Relaxed structures: WTiSi2

The amount of Ga in WTiSi2 was varied, by putting it in place of one Si atom in cells of 36, 16 and 8 atoms. In each cell the atoms and the lattice relaxed.

WTiSi2 (P-6m2), relaxed in r2SCAN (VASP):
{"group": "P-6m2", "cell": {"a": 2.961, "c": 7.812}, "sites": [["Si", "2h", "1/3", "2/3", 0.2564], ["Ti", "1e", "2/3", "1/3", 0], ["W", "1f", "2/3", "1/3", 0.5]]}

WTiSi2 (P-6m2), relaxed in rSCAN (GPAW):
{"group": "P-6m2", "cell": {"a": 2.967, "c": 7.79}, "sites": [["Si", "2h", "1/3", "2/3", 0.2562], ["Ti", "1e", "2/3", "1/3", 0], ["W", "1f", "2/3", "1/3", 0.5]]}

Ga substituting for Si in WTiSi2 (P-6m2), 5.56% Ga, relaxed in r2SCAN (VASP):
{"group": "R3m", "cell": {"a": 8.846, "c": 23.685}, "sites": [["Ga", "3a", 0, 0, 0.4942], ["Si", "3a", 0, 0, 0.1592], ["Si", "3a", 0, 0, 0.328], ["Si", "3a", 0, 0, 0.6631], ["Si", "3a", 0, 0, 0.8244], ["Si", "3a", 0, 0, 0.9965], ["Si", "18c", 0.0019, 0.3395, 0.1583], ["Si", "18c", 0.002, 0.3313, 0.9961], ["Ti", "9b", 0.1077, 0.5539, 0.2459], ["Ti", "9b", 0.1098, 0.5549, 0.9104], ["Ti", "9b", 0.1103, 0.2206, 0.91], ["W", "9b", 0.1099, 0.5549, 0.0748], ["W", "9b", 0.1107, 0.5553, 0.4105], ["W", "9b", 0.1107, 0.2215, 0.0784]]}

Ga substituting for Si in WTiSi2 (P-6m2), 5.56% Ga, relaxed in PBE (VASP):
{"group": "R3m", "cell": {"a": 8.868, "c": 23.85}, "sites": [["Ga", "3a", 0, 0, 0.5055], ["Si", "3a", 0, 0, 0.0038], ["Si", "3a", 0, 0, 0.1753], ["Si", "3a", 0, 0, 0.3374], ["Si", "3a", 0, 0, 0.6722], ["Si", "3a", 0, 0, 0.8406], ["Si", "18c", 0.0035, 0.3351, 0.6709], ["Si", "18c", 0.0053, 0.3347, 0.1747], ["Ti", "9b", 0.2203, 0.4407, 0.0875], ["Ti", "9b", 0.2207, 0.1104, 0.0899], ["Ti", "9b", 0.2217, 0.4433, 0.4229], ["W", "9b", 0.2215, 0.1108, 0.9217], ["W", "9b", 0.2216, 0.4431, 0.2584], ["W", "9b", 0.2221, 0.4441, 0.9229]]}

Ga substituting for Si in WTiSi2 (P-6m2), 12.5% Ga, relaxed in r2SCAN (VASP):
{"group": "P3m1", "cell": {"a": 5.907, "c": 7.904}, "sites": [["Ga", "1c", "2/3", "1/3", 0.7498], ["Si", "1c", "2/3", "1/3", 0.2545], ["Si", "3d", 0.1519, 0.3038, 0.2562], ["Si", "3d", 0.1798, 0.3595, 0.7431], ["Ti", "1a", 0, 0, 0.981], ["Ti", "3d", 0.0049, 0.5024, 0.0105], ["W", "1a", 0, 0, 0.5215], ["W", "3d", 0.0029, 0.5015, 0.4879]]}

Ga substituting for Si in WTiSi2 (P-6m2), 12.5% Ga, relaxed in PBE (VASP):
{"group": "P3m1", "cell": {"a": 5.912, "c": 7.986}, "sites": [["Ga", "1c", "2/3", "1/3", 0.7508], ["Si", "1c", "2/3", "1/3", 0.2535], ["Si", "3d", 0.1549, 0.3097, 0.2552], ["Si", "3d", 0.1776, 0.3552, 0.7439], ["Ti", "1a", 0, 0, 0.9854], ["Ti", "3d", 0.0049, 0.5024, 0.0089], ["W", "1a", 0, 0, 0.5173], ["W", "3d", 0.0024, 0.5012, 0.4896]]}

Ga substituting for Si in WTiSi2 (P-6m2), 25% Ga, relaxed in r2SCAN (VASP):
8
Lattice="1.4583 0 2.5259 -1.4583 0 2.5259 0 -16.303 0" pbc="T T T"
Si 0 -14.12 3.203
Si 0 -10.248 3.203
Si 0 -6.181 3.203
Ga 0 -2.046 3.203
Ti 0 -16.155 4.887
W 0 -12.184 4.887
Ti 0 -8.22 4.887
W 0 -4.21 4.887

Ga substituting for Si in WTiSi2 (P-6m2), 25% Ga, relaxed in PBE (VASP):
8
Lattice="1.4641 0 2.5359 -1.4641 0 2.5359 0 -16.4068 0" pbc="T T T"
Si 0 -14.213 3.216
Si 0 -10.305 3.216
Si 0 -6.23 3.216
Ga 0 -2.056 3.216
Ti 0 -16.251 4.907
W 0 -12.259 4.907
Ti 0 -8.273 4.907
W 0 -4.244 4.907

Ga substituting for Si in WTiSi2 (P-6m2), 25% Ga, relaxed in PBEsol (ABINIT):
8
Lattice="1.4467 0 2.5057 -1.4467 0 2.5057 0 -16.3083 0" pbc="T T T"
Si 0 -14.139 3.178
Si 0 -10.239 3.178
Si 0 -6.19 3.178
Ga 0 -2.041 3.178
Ti 0 -16.165 4.848
W 0 -12.189 4.848
Ti 0 -8.218 4.848
W 0 -4.206 4.848

Ga substituting for Si in WTiSi2 (P-6m2), 25% Ga, relaxed in rSCAN (GPAW):
8
Lattice="1.4611 0 2.5308 -1.4611 0 2.5308 0 -16.254 0" pbc="T T T"
Si 0 -14.081 3.209
Si 0 -10.215 3.209
Si 0 -6.156 3.209
Ga 0 -2.044 3.209
Ti 0 -16.11 4.897
W 0 -12.148 4.897
Ti 0 -8.19 4.897
W 0 -4.199 4.897
